Ba3Mn2O5F2 (I4/mmm)

The starting structure is that of Ba3In2O5F2 (I4/mmm), with In replaced by Mn.

VASP relaxed the atoms and the lattice in PBE+U, with PBE PAW potentials (O, F, Mn_pv, Ba_sv_GW), a 520 eV cutoff, Gaussian smearing of 0.05 eV, U = 3.9 eV on Mn d and 6×6×6 k-points along the computed cell's own vectors. r2SCAN was run once at that geometry, with no U, from the same starting spins. The spins are collinear and spin–orbit coupling is left out, so no moment has an orbital part. An atom's moment is the part within a sphere round it, so the atoms' moments needn't add up to the cell's. In a test, such moments on V to Ni lay typically 0.2 to 0.4 μB from measured ordered moments. In a test, a search of spin orders like the one below ended with antiparallel spins for three in four known antiferromagnets, and with parallel ones for seven in eight ferromagnets.

Computing times, on virtual CPUs of a shared Intel Xeon server
Method | k-points | Work | Runs | Total CPU time
PBE+U (VASP) | 6×6×6 | 1 cell of 12 atoms, relaxed | 7 | 5.3 h
r2SCAN (VASP) | 6×6×6 | 1 cell of 12 atoms, fixed geometry | 1 | 42 min
A total includes any relaxation, mostly from another method's geometry, and further runs for band edges, spin states, other properties or references, whose cells and meshes can differ.

In a metal, r2SCAN tends to overstate moments. The PBE+U formation energy is against the pure elements, each relaxed by the same method but with no U on Mn. It includes the fitted corrections of Wang et al. (2021) that the Materials Project uses: −0.687 eV for each O, −0.462 eV for each F and −1.668 eV for each Mn. In a test on known compounds, such values lay typically 0.05 eV per atom from measured enthalpies, and over 0.18 in one case of ten. It doesn't show whether the crystal is stable against other compounds.

The crystal is tetragonal (I4/mmm). Its 12-atom cell in extended XYZ format, in Å:
12
Lattice="0 -3.9841 0 -3.9841 0 0 1.9921 -1.9921 -11.6602" pbc="T T T"
O -1.992 -3.984 -9.383
O 0 -1.992 -9.383
O 0 0 0
O 0 -1.992 -2.278
O -1.992 -3.984 -2.278
F -1.992 -1.992 -6.852
F 0 -3.984 -4.808
Mn 0 -3.984 -2.008
Mn -1.992 -1.992 -9.652
Ba -1.992 -1.992 0
Ba 0 -3.984 -7.591
Ba -1.992 -1.992 -4.069

Spin moments in μB, in the same order of atoms:
PBE+U: −0.06 −0.06 0.00 −0.06 −0.06 0.01 0.01 3.98 3.98 0.00 0.00 0.00
r2SCAN: 0.00 0.00 0.07 0.00 0.00 0.01 0.01 3.79 3.79 0.00 0.00 0.00

Net spin moment of the 12-atom cell: PBE+U gives 8.00 μB, r2SCAN gives 8.00 μB
Formation energy: PBE+U gives −2.941 eV/atom
Volume: PBE+U gives 15.42 Å³ per atom

In PBE+U the state given has parallel spins, and no gap or one of under 0.1 eV. Its spins started with sizes of 5 μB on Mn. The crystal was first relaxed from a start with parallel spins, and two other patterns of signs were then tried at that geometry. The first state is the one given. The nearest other had antiparallel spins that cancel, and lay within 1 meV per atom of Mn of it, above or below. So small a difference leaves the true order open. The relaxation kept the symmetry of the atoms and their starting spins. Any distortions of under 0.02 Å were then averaged out.